Relaxed structures: LiSmTe2

In LiSmTe2, a fraction x of the Sm atoms was replaced by La. Every composition used one cell of 16 atoms with 4 of these sites, and the atoms and the lattice relaxed.

LiLaTe2 (R-3m), relaxed in PBEsol (VASP):
{"group": "R-3m", "cell": {"a": 4.496, "c": 20.772}, "sites": [["La", "3b", 0, 0, 0.5], ["Li", "3a", 0, 0, 0], ["Te", "6c", 0, 0, 0.2554]]}
